Relaxed structures: Cd4S3Te

In Cd4S3Te, every Cd atom was replaced by Zn or Hg. Each began in the structure of Cd4S3Te, and the atoms and the lattice relaxed within its symmetry.

Cd4S3Te (Amm2), relaxed in r2SCAN (our DFT code):
{"group": "Amm2", "cell": {"a": 4.281, "b": 8.569, "c": 12.067}, "sites": [["Cd", "2a", 0, 0, 0.0019], ["Cd", "2a", 0, 0, 0.4826], ["Cd", "4e", 0.5, 0.2342, 0.2575], ["S", "2b", 0.5, 0, 0.1246], ["S", "4d", 0, 0.2463, 0.8748], ["Te", "2b", 0.5, 0, 0.6263]]}

Cd4S3Te (Amm2), relaxed in PBEsol (our DFT code):
{"group": "Amm2", "cell": {"a": 4.239, "b": 8.487, "c": 11.959}, "sites": [["Cd", "2a", 0, 0, 0.002], ["Cd", "2a", 0, 0, 0.4825], ["Cd", "4e", 0.5, 0.2339, 0.2575], ["S", "2b", 0.5, 0, 0.1245], ["S", "4d", 0, 0.246, 0.8748], ["Te", "2b", 0.5, 0, 0.6265]]}

Cd4S3Te (Amm2), relaxed in optB86b-vdW (VASP):
{"group": "Amm2", "cell": {"a": 4.28, "b": 8.57, "c": 12.073}, "sites": [["Cd", "2a", 0, 0, 0.0018], ["Cd", "2a", 0, 0, 0.4828], ["Cd", "4e", 0.5, 0.2339, 0.2574], ["S", "2b", 0.5, 0, 0.1243], ["S", "4d", 0, 0.246, 0.8748], ["Te", "2b", 0.5, 0, 0.6267]]}

Cd4S3Te (Amm2), relaxed in OFR2 (VASP):
{"group": "Amm2", "cell": {"a": 4.251, "b": 8.507, "c": 11.983}, "sites": [["Cd", "2a", 0, 0, 0.0024], ["Cd", "2a", 0, 0, 0.4824], ["Cd", "4e", 0.5, 0.2345, 0.2574], ["S", "2b", 0.5, 0, 0.1247], ["S", "4d", 0, 0.2455, 0.8748], ["Te", "2b", 0.5, 0, 0.6261]]}

Cd4S3Te (Amm2), relaxed in r2SCAN+D3(BJ)+SOC (our DFT code):
{"group": "Amm2", "cell": {"a": 4.256, "b": 8.523, "c": 11.995}, "sites": [["Cd", "2a", 0, 0, 0.002], ["Cd", "2a", 0, 0, 0.4823], ["Cd", "4e", 0.5, 0.2339, 0.2576], ["S", "2b", 0.5, 0, 0.1245], ["S", "4d", 0, 0.2458, 0.8748], ["Te", "2b", 0.5, 0, 0.6264]]}

Cd4S3Te (Amm2), relaxed in HISS (our DFT code):
{"group": "Amm2", "cell": {"a": 4.258, "b": 8.53, "c": 12.029}, "sites": [["Cd", "2a", 0, 0, 0.0017], ["Cd", "2a", 0, 0, 0.4831], ["Cd", "4e", 0.5, 0.2343, 0.2573], ["S", "2b", 0.5, 0, 0.1246], ["S", "4d", 0, 0.2469, 0.8748], ["Te", "2b", 0.5, 0, 0.6264]]}

Cd4S3Te (Amm2), relaxed in HSE06 (VASP):
{"group": "Amm2", "cell": {"a": 4.284, "b": 8.581, "c": 12.108}, "sites": [["Cd", "2a", 0, 0, 0.0015], ["Cd", "2a", 0, 0, 0.4835], ["Cd", "4e", 0.5, 0.2343, 0.2571], ["S", "2b", 0.5, 0, 0.1245], ["S", "4d", 0, 0.2469, 0.8748], ["Te", "2b", 0.5, 0, 0.6266]]}

Cd4S3Te (Amm2), relaxed in LDA (CP2K):
{"group": "Amm2", "cell": {"a": 4.221, "b": 8.444, "c": 11.903}, "sites": [["Cd", "2a", 0, 0, 0.0021], ["Cd", "2a", 0, 0, 0.4828], ["Cd", "4e", 0.5, 0.2344, 0.2573], ["S", "2b", 0.5, 0, 0.1246], ["S", "4d", 0, 0.246, 0.8748], ["Te", "2b", 0.5, 0, 0.6264]]}

Zn4S3Te (Amm2), relaxed in optB86b-vdW (VASP):
{"group": "Amm2", "cell": {"a": 3.959, "b": 7.917, "c": 11.165}, "sites": [["S", "2b", 0.5, 0, 0.1255], ["S", "4d", 0, 0.2474, 0.8748], ["Te", "2b", 0.5, 0, 0.6255], ["Zn", "2a", 0, 0, 0.0025], ["Zn", "2a", 0, 0, 0.4813], ["Zn", "4e", 0.5, 0.234, 0.2578]]}

Zn4S3Te (Amm2), relaxed in OFR2 (VASP):
{"group": "Amm2", "cell": {"a": 3.923, "b": 7.851, "c": 11.071}, "sites": [["S", "2b", 0.5, 0, 0.1253], ["S", "4d", 0, 0.2475, 0.8748], ["Te", "2b", 0.5, 0, 0.6258], ["Zn", "2a", 0, 0, 0.0022], ["Zn", "2a", 0, 0, 0.4817], ["Zn", "4e", 0.5, 0.2336, 0.2577]]}

Zn4S3Te (Amm2), relaxed in r2SCAN+D3(BJ)+SOC (our DFT code):
{"group": "Amm2", "cell": {"a": 3.927, "b": 7.855, "c": 11.072}, "sites": [["S", "2b", 0.5, 0, 0.1252], ["S", "4d", 0, 0.2476, 0.8748], ["Te", "2b", 0.5, 0, 0.6258], ["Zn", "2a", 0, 0, 0.0021], ["Zn", "2a", 0, 0, 0.4815], ["Zn", "4e", 0.5, 0.2334, 0.2579]]}

Zn4S3Te (Amm2), relaxed in HISS (our DFT code):
{"group": "Amm2", "cell": {"a": 3.945, "b": 7.895, "c": 11.141}, "sites": [["S", "2b", 0.5, 0, 0.1253], ["S", "4d", 0, 0.2483, 0.8747], ["Te", "2b", 0.5, 0, 0.6258], ["Zn", "2a", 0, 0, 0.002], ["Zn", "2a", 0, 0, 0.4821], ["Zn", "4e", 0.5, 0.2337, 0.2577]]}

Hg4S3Te (Amm2), relaxed in PBEsol (our DFT code):
{"group": "Amm2", "cell": {"a": 4.265, "b": 8.551, "c": 12.08}, "sites": [["Hg", "2a", 0, 0, 0.0026], ["Hg", "2a", 0, 0, 0.4822], ["Hg", "4e", 0.5, 0.2355, 0.2567], ["S", "2b", 0.5, 0, 0.1252], ["S", "4d", 0, 0.2462, 0.8752], ["Te", "2b", 0.5, 0, 0.6261]]}

Hg4S3Te (Amm2), relaxed in optB86b-vdW (VASP):
{"group": "Amm2", "cell": {"a": 4.318, "b": 8.654, "c": 12.229}, "sites": [["Hg", "2a", 0, 0, 0.0037], ["Hg", "2a", 0, 0, 0.4815], ["Hg", "4e", 0.5, 0.2366, 0.2566], ["S", "2b", 0.5, 0, 0.1257], ["S", "4d", 0, 0.2453, 0.8753], ["Te", "2b", 0.5, 0, 0.6253]]}

Hg4S3Te (Amm2), relaxed in OFR2 (VASP):
{"group": "Amm2", "cell": {"a": 4.288, "b": 8.591, "c": 12.136}, "sites": [["Hg", "2a", 0, 0, 0.0033], ["Hg", "2a", 0, 0, 0.4823], ["Hg", "4e", 0.5, 0.2365, 0.2565], ["S", "2b", 0.5, 0, 0.1255], ["S", "4d", 0, 0.2457, 0.8752], ["Te", "2b", 0.5, 0, 0.6256]]}

Hg4S3Te (Amm2), relaxed in r2SCAN+D3(BJ)+SOC (our DFT code):
{"group": "Amm2", "cell": {"a": 4.265, "b": 8.55, "c": 12.076}, "sites": [["Hg", "2a", 0, 0, 0.0034], ["Hg", "2a", 0, 0, 0.4814], ["Hg", "4e", 0.5, 0.2363, 0.2567], ["S", "2b", 0.5, 0, 0.1257], ["S", "4d", 0, 0.2454, 0.8753], ["Te", "2b", 0.5, 0, 0.6254]]}

Hg4S3Te (Amm2), relaxed in HISS (our DFT code):
{"group": "Amm2", "cell": {"a": 4.288, "b": 8.549, "c": 12.044}, "sites": [["Hg", "2a", 0, 0, 0.0027], ["Hg", "2a", 0, 0, 0.4836], ["Hg", "4e", 0.5, 0.2374, 0.2565], ["S", "2b", 0.5, 0, 0.1254], ["S", "4d", 0, 0.2465, 0.8751], ["Te", "2b", 0.5, 0, 0.6252]]}

Hg4S3Te (Amm2), relaxed in HSE06 (VASP):
{"group": "Amm2", "cell": {"a": 4.308, "b": 8.623, "c": 12.199}, "sites": [["Hg", "2a", 0, 0, 0.0028], ["Hg", "2a", 0, 0, 0.4834], ["Hg", "4e", 0.5, 0.2369, 0.2564], ["S", "2b", 0.5, 0, 0.1253], ["S", "4d", 0, 0.2469, 0.8751], ["Te", "2b", 0.5, 0, 0.6257]]}

Hg4S3Te (Amm2), held on the lattice of Cd4S3Te, relaxed in r2SCAN (our DFT code):
{"group": "Amm2", "cell": {"a": 4.281, "b": 8.57, "c": 12.066}, "sites": [["Hg", "2a", 0, 0, 0.0036], ["Hg", "2a", 0, 0, 0.4814], ["Hg", "4e", 0.5, 0.2363, 0.2568], ["S", "2b", 0.5, 0, 0.1256], ["S", "4d", 0, 0.2452, 0.8752], ["Te", "2b", 0.5, 0, 0.6253]]}

Hg4S3Te (Amm2), held on the lattice of Cd4S3Te, relaxed in PBEsol (our DFT code):
{"group": "Amm2", "cell": {"a": 4.239, "b": 8.487, "c": 11.959}, "sites": [["Hg", "2a", 0, 0, 0.0029], ["Hg", "2a", 0, 0, 0.4818], ["Hg", "4e", 0.5, 0.2351, 0.257], ["S", "2b", 0.5, 0, 0.125], ["S", "4d", 0, 0.2454, 0.8752], ["Te", "2b", 0.5, 0, 0.626]]}

Hg4S3Te (Amm2), held on the lattice of Cd4S3Te, relaxed in optB86b-vdW (VASP):
{"group": "Amm2", "cell": {"a": 4.28, "b": 8.571, "c": 12.072}, "sites": [["Hg", "2a", 0, 0, 0.0045], ["Hg", "2a", 0, 0, 0.4804], ["Hg", "4e", 0.5, 0.2367, 0.2569], ["S", "2b", 0.5, 0, 0.126], ["S", "4d", 0, 0.2438, 0.8753], ["Te", "2b", 0.5, 0, 0.6248]]}

Hg4S3Te (Amm2), held on the lattice of Cd4S3Te, relaxed in OFR2 (VASP):
{"group": "Amm2", "cell": {"a": 4.251, "b": 8.506, "c": 11.985}, "sites": [["Hg", "2a", 0, 0, 0.0039], ["Hg", "2a", 0, 0, 0.4814], ["Hg", "4e", 0.5, 0.2364, 0.2568], ["S", "2b", 0.5, 0, 0.1255], ["S", "4d", 0, 0.2444, 0.8752], ["Te", "2b", 0.5, 0, 0.6252]]}

Hg4S3Te (Amm2), held on the lattice of Cd4S3Te, relaxed in r2SCAN+D3(BJ)+SOC (our DFT code):
{"group": "Amm2", "cell": {"a": 4.256, "b": 8.522, "c": 11.996}, "sites": [["Hg", "2a", 0, 0, 0.0036], ["Hg", "2a", 0, 0, 0.4812], ["Hg", "4e", 0.5, 0.236, 0.2569], ["S", "2b", 0.5, 0, 0.1255], ["S", "4d", 0, 0.2451, 0.8752], ["Te", "2b", 0.5, 0, 0.6254]]}

Hg4S3Te (Amm2), held on the lattice of Cd4S3Te, relaxed in HISS (our DFT code):
{"group": "Amm2", "cell": {"a": 4.258, "b": 8.53, "c": 12.028}, "sites": [["Hg", "2a", 0, 0, 0.0027], ["Hg", "2a", 0, 0, 0.483], ["Hg", "4e", 0.5, 0.2375, 0.2563], ["S", "2b", 0.5, 0, 0.1257], ["S", "4d", 0, 0.2462, 0.8753], ["Te", "2b", 0.5, 0, 0.6254]]}

Hg4S3Te (Amm2), held on the lattice of Cd4S3Te, relaxed in HSE06 (VASP):
{"group": "Amm2", "cell": {"a": 4.285, "b": 8.582, "c": 12.106}, "sites": [["Hg", "2a", 0, 0, 0.0028], ["Hg", "2a", 0, 0, 0.4831], ["Hg", "4e", 0.5, 0.2366, 0.2565], ["S", "2b", 0.5, 0, 0.1252], ["S", "4d", 0, 0.2464, 0.8751], ["Te", "2b", 0.5, 0, 0.6258]]}
